Relaxed structures: NbMoN2

Films of NbMoN2 with (11-20) faces were cut to different thicknesses. Each has the bulk's composition, and bare surfaces. Indices refer to the conventional cell of the ordered crystal (P63/mmc). The in-plane lattice was held at the bulk's, and all atoms relaxed.

NbMoN2 (P63/mmc), relaxed in r2SCAN (VASP):
{"group": "P6_3/mmc", "cell": {"a": 2.904, "c": 11.44}, "sites": [["Mo", "2a", 0, 0, 0], ["N", "4f", "1/3", "2/3", 0.1259], ["Nb", "2b", 0, 0, 0.25]]}

NbMoN2 (P63/mmc), relaxed in PBEsol (Quantum ESPRESSO):
{"group": "P6_3/mmc", "cell": {"a": 2.88, "c": 11.361}, "sites": [["Mo", "2a", 0, 0, 0], ["N", "4f", "1/3", "2/3", 0.1253], ["Nb", "2b", 0, 0, 0.25]]}

The (11-20) surface of NbMoN2 (P63/mmc), 4.3 Å film, relaxed in r2SCAN (VASP):
24
Lattice="11.4405 0 0 0 5.0292 0 0 0 15.8823" pbc="T T F"
N 7.09 0.943 6.58
N 10.071 0.943 6.58
Nb 8.58 2.334 6.56
Nb 2.86 2.695 6.56
N 1.37 4.086 6.58
N 4.351 4.086 6.58
Mo 0 2.515 6.71
Mo 5.72 2.515 6.71
Mo 0 0 7.941
Mo 5.72 0 7.941
Nb 8.58 0.049 7.941
N 1.493 1.64 7.941
N 4.227 1.64 7.941
N 7.214 3.389 7.941
N 9.947 3.389 7.941
Nb 2.86 4.98 7.941
Mo 0 2.515 9.172
Mo 5.72 2.515 9.172
N 7.09 0.943 9.302
N 10.071 0.943 9.302
Nb 8.58 2.334 9.322
Nb 2.86 2.695 9.322
N 1.37 4.086 9.302
N 4.351 4.086 9.302

The (11-20) surface of NbMoN2 (P63/mmc), 4.3 Å film, relaxed in PBEsol (Quantum ESPRESSO):
24
Lattice="11.3608 0 0 0 4.989 0 0 0 15.8823" pbc="T T F"
N 7.041 0.938 6.599
N 10 0.938 6.599
Nb 8.521 2.331 6.562
Nb 2.84 2.658 6.562
N 1.36 4.051 6.599
N 4.32 4.051 6.599
Mo 0 2.494 6.709
Mo 5.68 2.494 6.709
Mo 0 0 7.941
Mo 5.68 0 7.941
Nb 8.521 0.044 7.941
N 1.471 1.632 7.941
N 4.209 1.632 7.941
N 7.152 3.357 7.941
N 9.89 3.357 7.941
Nb 2.84 4.945 7.941
Mo 0 2.494 9.174
Mo 5.68 2.494 9.174
N 7.041 0.938 9.283
N 10 0.938 9.283
Nb 8.521 2.331 9.32
Nb 2.84 2.658 9.32
N 1.36 4.051 9.283
N 4.32 4.051 9.283

The (11-20) surface of NbMoN2 (P63/mmc), 5.8 Å film, relaxed in r2SCAN (VASP):
32
Lattice="11.4405 0 0 0 5.0292 0 0 0 17.3235" pbc="T T F"
Nb 8.58 2.419 6.526
Nb 2.86 2.61 6.526
N 7.088 0.992 6.601
N 10.073 0.992 6.601
N 1.368 4.037 6.601
N 4.353 4.037 6.601
Mo 0 2.515 6.963
Mo 5.72 2.515 6.963
Mo 0 0 7.773
Mo 5.72 0 7.773
N 1.58 1.539 7.81
N 4.141 1.539 7.81
N 7.3 3.491 7.81
N 9.861 3.491 7.81
Nb 8.58 0.127 7.916
Nb 2.86 4.902 7.916
Nb 2.86 2.388 9.408
Nb 8.58 2.642 9.408
N 7.3 0.976 9.514
N 9.861 0.976 9.514
N 1.58 4.053 9.514
N 4.141 4.053 9.514
Mo 0 2.515 9.55
Mo 5.72 2.515 9.55
Mo 0 0 10.361
Mo 5.72 0 10.361
N 1.368 1.523 10.723
N 4.353 1.523 10.723
N 7.088 3.506 10.723
N 10.073 3.506 10.723
Nb 2.86 0.096 10.797
Nb 8.58 4.933 10.797

The (11-20) surface of NbMoN2 (P63/mmc), 5.8 Å film, relaxed in PBEsol (Quantum ESPRESSO):
32
Lattice="11.3608 0 0 0 4.989 0 0 0 17.3235" pbc="T T F"
Nb 8.521 2.408 6.546
Nb 2.84 2.581 6.546
N 7.039 0.972 6.616
N 10.002 0.972 6.616
N 1.358 4.017 6.616
N 4.322 4.017 6.616
Mo 0 2.494 6.915
Mo 5.68 2.494 6.915
Mo 0 0 7.825
Mo 5.68 0 7.825
Nb 8.521 0.097 7.909
N 1.529 1.558 7.857
N 4.151 1.558 7.857
N 7.21 3.431 7.857
N 9.831 3.431 7.857
Nb 2.84 4.892 7.909
Nb 2.84 2.398 9.415
Nb 8.521 2.591 9.415
N 7.21 0.936 9.466
N 9.831 0.936 9.466
Mo 0 2.494 9.498
Mo 5.68 2.494 9.498
N 1.529 4.053 9.466
N 4.151 4.053 9.466
Mo 0 0 10.408
Mo 5.68 0 10.408
N 1.358 1.522 10.708
N 4.322 1.522 10.708
N 7.039 3.467 10.708
N 10.002 3.467 10.708
Nb 2.84 0.087 10.778
Nb 8.521 4.902 10.778

The (11-20) surface of NbMoN2 (P63/mmc), 7.2 Å film, relaxed in r2SCAN (VASP):
40
Lattice="11.4405 0 0 0 5.0292 0 0 0 18.7647" pbc="T T F"
Nb 8.58 2.394 6.511
Nb 2.86 2.635 6.511
N 7.099 0.969 6.582
N 10.062 0.969 6.582
N 1.379 4.061 6.582
N 4.341 4.061 6.582
Mo 0 2.515 6.78
Mo 5.72 2.515 6.78
Mo 0 0 7.898
Mo 5.72 0 7.898
Nb 8.58 0.049 7.881
N 1.481 1.619 7.896
N 4.239 1.619 7.896
N 7.202 3.41 7.896
N 9.959 3.41 7.896
Nb 2.86 4.98 7.881
N 7.2 0.853 9.382
N 9.96 0.853 9.382
Mo 0 2.515 9.382
Nb 2.86 2.503 9.382
Mo 5.72 2.515 9.382
Nb 8.58 2.526 9.382
N 1.48 4.176 9.382
N 4.24 4.176 9.382
Mo 0 0 10.867
Mo 5.72 0 10.867
Nb 8.58 0.049 10.884
N 1.481 1.619 10.869
N 4.239 1.619 10.869
N 7.202 3.41 10.869
N 9.959 3.41 10.869
Nb 2.86 4.98 10.884
Mo 0 2.515 11.985
Mo 5.72 2.515 11.985
N 7.099 0.969 12.182
N 10.062 0.969 12.182
N 1.379 4.061 12.182
N 4.341 4.061 12.182
Nb 8.58 2.394 12.254
Nb 2.86 2.635 12.254

The (11-20) surface of NbMoN2 (P63/mmc), 7.2 Å film, relaxed in PBEsol (Quantum ESPRESSO):
40
Lattice="11.3608 0 0 0 4.989 0 0 0 18.7647" pbc="T T F"
Nb 8.521 2.383 6.53
Nb 2.84 2.606 6.53
N 7.047 0.96 6.607
N 9.994 0.96 6.607
N 1.367 4.029 6.607
N 4.314 4.029 6.607
Mo 0 2.494 6.783
Mo 5.68 2.494 6.783
Mo 0 0 7.907
Mo 5.68 0 7.907
Nb 8.521 0.044 7.889
N 1.461 1.615 7.915
N 4.22 1.615 7.915
N 7.141 3.374 7.915
N 9.9 3.374 7.915
Nb 2.84 4.945 7.889
N 7.133 0.84 9.382
N 9.908 0.84 9.382
Mo 0 2.494 9.382
Nb 2.84 2.488 9.382
Mo 5.68 2.494 9.382
Nb 8.521 2.501 9.382
N 1.453 4.149 9.382
N 4.228 4.149 9.382
N 1.461 1.615 10.849
N 4.22 1.615 10.849
N 7.141 3.374 10.849
N 9.9 3.374 10.849
Mo 0 0 10.857
Mo 5.68 0 10.857
Nb 8.521 0.044 10.876
Nb 2.84 4.945 10.876
Mo 0 2.494 11.981
Mo 5.68 2.494 11.981
N 7.047 0.96 12.158
N 9.994 0.96 12.158
Nb 8.521 2.383 12.235
Nb 2.84 2.606 12.235
N 1.367 4.029 12.158
N 4.314 4.029 12.158
